Relaxed structures: Ga4Al4P7As

One point defect at a time was put into Ga4Al4P7As: Al-on-Ga antisite (site 2 of 4); Ga vacancy (site 3 of 4); H interstitial. The perfect cell has 32 atoms. Its lattice was held, and the atoms relaxed.

Ga4Al4P7As (P1), relaxed in r2SCAN:
32
Lattice="7.2041 1.9378 0.0134 0 7.7512 0 0.9511 -1.9378 11.8712" pbc="T T T"
Ga 3.385 1.938 0.525
Ga 3.385 5.814 0.525
Al 6.648 3.875 1.051
Al 6.648 7.751 1.051
P 6.866 1.937 2.393
P 6.866 5.813 2.393
P 3.014 1.938 2.863
P 3.014 5.814 2.863
Al 1.783 0 3.471
Al 1.783 3.876 3.471
Ga 5.115 1.937 3.98
Ga 5.115 5.813 3.98
P 5.301 3.875 5.326
P 5.301 7.751 5.326
P 1.439 0 5.817
P 1.439 3.876 5.817
Ga 7.406 3.876 6.427
Ga 7.406 7.752 6.427
Al 3.552 0 6.922
Al 3.552 3.875 6.922
P 3.755 1.937 8.266
P 3.755 5.813 8.266
P 7.067 3.876 8.769
P 7.067 7.752 8.769
Al 5.854 1.938 9.403
Al 5.854 5.814 9.403
Ga 1.98 1.937 9.821
Ga 1.98 5.813 9.821
As 2.181 -0.001 11.257
As 2.181 3.875 11.257
P 5.536 1.938 11.762
P 5.536 5.814 11.762

Ga4Al4P7As (P1), relaxed in PBEsol:
32
Lattice="7.1877 1.9342 0.0091 0 7.7366 0 0.942 -1.9342 11.8469" pbc="T T T"
Ga 3.379 1.935 0.522
Ga 3.379 5.803 0.522
Al 6.632 3.868 1.048
Al 6.632 7.736 1.048
P 6.847 1.934 2.388
P 6.847 5.802 2.388
P 3.008 1.935 2.855
P 3.008 5.803 2.855
Al 1.779 0.001 3.464
Al 1.779 3.869 3.464
Ga 5.101 1.933 3.97
Ga 5.101 5.802 3.97
P 5.286 3.868 5.31
P 5.286 7.736 5.31
P 1.429 0.001 5.807
P 1.429 3.869 5.807
Ga 7.384 3.869 6.407
Ga 7.384 7.737 6.407
Al 3.541 -0.001 6.906
Al 3.541 3.868 6.906
P 3.741 1.933 8.248
P 3.741 5.802 8.248
P 7.046 3.869 8.744
P 7.046 7.737 8.744
Al 5.837 1.935 9.382
Al 5.837 5.803 9.382
Ga 1.969 1.933 9.797
Ga 1.969 5.801 9.797
As 2.169 -0.001 11.232
As 2.169 3.867 11.232
P 5.514 1.935 11.736
P 5.514 5.803 11.736

A neutral Al-on-Ga antisite (site 2 of 4) in Ga4Al4P7As (P1), 32-atom cell, relaxed in r2SCAN:
32
Lattice="7.2041 1.9378 0.0134 0 7.7512 0 0.9511 -1.9378 11.8712" pbc="T T T"
Ga 3.386 1.938 0.522
Ga 3.384 5.814 0.526
Al 6.648 3.875 1.051
Al 6.648 7.751 1.052
P 6.866 1.938 2.392
P 6.865 5.812 2.393
P 3.014 1.939 2.859
P 3.012 5.814 2.864
Al 1.783 0.003 3.47
Al 1.783 3.874 3.47
Ga 5.113 1.937 3.978
Ga 5.113 5.813 3.979
P 5.301 3.875 5.325
P 5.305 7.751 5.327
P 1.441 0.003 5.817
P 1.442 3.874 5.817
Ga 7.405 3.876 6.426
Al 7.413 7.751 6.43
Al 3.554 0.001 6.919
Al 3.554 3.874 6.922
P 3.755 1.937 8.267
P 3.755 5.813 8.266
P 7.066 3.876 8.769
P 7.065 7.752 8.773
Al 5.853 1.938 9.406
Al 5.853 5.814 9.406
Ga 1.979 1.937 9.82
Ga 1.981 5.813 9.823
As 2.18 0 11.257
As 2.18 3.874 11.257
P 5.535 1.94 11.763
P 5.535 5.812 11.763

A neutral Al-on-Ga antisite (site 2 of 4) in Ga4Al4P7As (P1), 32-atom cell, relaxed in PBEsol:
32
Lattice="7.1877 1.9342 0.0091 0 7.7366 0 0.942 -1.9342 11.8469" pbc="T T T"
Ga 3.38 1.935 0.519
Ga 3.377 5.803 0.524
Al 6.632 3.868 1.047
Al 6.632 7.736 1.048
P 6.847 1.934 2.388
P 6.846 5.801 2.388
P 3.008 1.935 2.848
P 3.005 5.803 2.855
Al 1.779 0.003 3.463
Al 1.779 3.866 3.463
Ga 5.098 1.934 3.968
Ga 5.098 5.802 3.969
P 5.286 3.868 5.309
P 5.288 7.736 5.31
P 1.433 0.006 5.805
P 1.434 3.864 5.805
Ga 7.383 3.869 6.407
Al 7.393 7.737 6.411
Al 3.544 0.001 6.903
Al 3.544 3.866 6.906
P 3.742 1.933 8.25
P 3.741 5.802 8.248
P 7.045 3.869 8.744
P 7.044 7.737 8.751
Al 5.836 1.936 9.385
Al 5.835 5.802 9.385
Ga 1.968 1.934 9.796
Ga 1.97 5.801 9.8
As 2.169 0 11.232
As 2.168 3.866 11.233
P 5.513 1.937 11.737
P 5.513 5.801 11.737

A neutral Ga vacancy (site 3 of 4) in Ga4Al4P7As (P1), 32-atom cell, relaxed in r2SCAN:
31
Lattice="7.2041 1.9378 0.0134 0 7.7512 0 0.9511 -1.9378 11.8712" pbc="T T T"
Ga 3.387 5.819 0.522
Ga 3.384 1.931 0.586
Al 6.624 3.846 1.111
Al 6.634 7.815 1.1
P 6.889 5.83 2.359
P 6.829 1.957 2.496
P 3.04 1.906 2.904
P 2.999 5.804 2.853
Al 1.779 0.005 3.475
Al 1.81 3.836 3.458
Ga 5.116 5.816 3.904
P 5.326 3.932 5.276
P 5.315 7.688 5.292
P 1.43 -0.006 5.828
P 1.455 3.877 5.807
Ga 7.395 3.889 6.404
Ga 7.388 7.735 6.407
Al 3.561 0 6.891
Al 3.579 3.869 6.879
P 3.757 1.938 8.26
P 3.759 5.809 8.26
P 7.061 3.876 8.762
P 7.069 7.756 8.765
Al 5.851 1.937 9.408
Al 5.857 5.819 9.404
Ga 1.967 1.935 9.825
Ga 1.986 5.822 9.815
As 2.168 -0.004 11.279
As 2.172 3.889 11.263
P 5.528 1.93 11.77
P 5.536 5.824 11.764

A neutral Ga vacancy (site 3 of 4) in Ga4Al4P7As (P1), 32-atom cell, relaxed in PBEsol:
31
Lattice="7.1877 1.9342 0.0091 0 7.7366 0 0.942 -1.9342 11.8469" pbc="T T T"
Ga 3.383 5.811 0.535
Ga 3.367 1.926 0.605
Al 6.592 3.814 1.146
Al 6.607 7.813 1.13
P 6.863 5.814 2.369
P 6.743 1.946 2.597
P 3.084 1.903 2.933
P 2.998 5.797 2.861
Al 1.809 3.822 3.449
Al 1.773 0.016 3.466
Ga 5.109 5.809 3.961
P 5.306 3.802 5.177
P 5.311 7.814 5.177
P 1.447 -0.002 5.822
P 1.43 3.866 5.794
Ga 7.354 3.866 6.359
Ga 7.354 7.737 6.356
Al 3.595 0.023 6.839
Al 3.581 3.84 6.828
P 3.768 5.799 8.198
P 3.737 1.935 8.255
P 7.039 3.865 8.726
P 7.052 7.745 8.72
Al 5.833 1.932 9.392
Al 5.844 5.809 9.378
Ga 1.946 1.926 9.813
Ga 1.99 5.811 9.758
As 2.141 -0.022 11.274
As 2.153 3.894 11.252
P 5.515 5.817 11.74
P 5.502 1.922 11.753

A neutral H interstitial in Ga4Al4P7As (P1), 32-atom cell, spin-polarized, relaxed in r2SCAN:
33
Lattice="7.2041 1.9378 0.0134 0 7.7512 0 0.9511 -1.9378 11.8712" pbc="T T T"
H 4.067 8.65 0.179
Ga 3.398 5.774 0.529
Ga 3.158 2.262 0.654
Al 6.62 3.889 1.071
Al 6.756 7.689 1.064
P 6.844 1.92 2.364
P 6.897 5.794 2.44
P 3.024 5.838 2.858
P 2.979 1.973 2.956
Al 1.759 0.003 3.451
Al 1.789 3.915 3.537
Ga 5.122 1.952 3.982
Ga 5.119 5.841 3.989
P 5.309 3.894 5.315
P 5.313 7.774 5.332
P 1.454 0.001 5.79
P 1.446 3.912 5.858
Ga 7.431 3.877 6.377
Ga 7.412 7.781 6.447
Al 3.558 0.021 6.906
Al 3.571 3.891 6.924
P 3.761 1.949 8.261
P 3.771 5.839 8.257
P 7.087 3.857 8.697
P 7.089 7.774 8.79
Al 5.906 5.789 9.301
Al 5.855 1.951 9.397
Ga 1.963 1.983 9.789
Ga 2.016 5.847 9.832
As 2.096 0.065 11.244
As 2.234 3.901 11.241
P 5.801 5.458 11.625
P 5.546 1.957 11.754

A neutral H interstitial in Ga4Al4P7As (P1), 32-atom cell, spin-polarized, relaxed in PBEsol:
33
Lattice="7.1877 1.9342 0.0091 0 7.7366 0 0.942 -1.9342 11.8469" pbc="T T T"
H 4.116 8.706 0.138
Ga 3.372 5.776 0.538
Ga 3.133 2.321 0.664
Al 6.61 3.881 1.074
Al 6.736 7.669 1.064
P 6.821 1.912 2.355
P 6.878 5.779 2.439
P 2.978 1.953 2.95
P 3.014 5.816 2.856
Al 1.749 -0.009 3.442
Al 1.787 3.897 3.529
Ga 5.114 1.942 3.977
Ga 5.103 5.823 3.983
P 5.293 3.88 5.301
P 5.299 7.753 5.319
P 1.443 -0.003 5.777
P 1.435 3.9 5.849
Ga 7.409 3.867 6.355
Ga 7.391 7.764 6.433
Al 3.544 0.017 6.886
Al 3.559 3.877 6.907
P 3.745 1.939 8.243
P 3.757 5.824 8.234
P 7.066 3.842 8.671
P 7.071 7.755 8.771
Al 5.889 5.776 9.27
Al 5.837 1.945 9.371
Ga 1.953 1.965 9.764
Ga 2.011 5.819 9.808
As 2.086 0.051 11.219
As 2.212 3.877 11.218
P 5.752 5.476 11.604
P 5.538 1.983 11.723
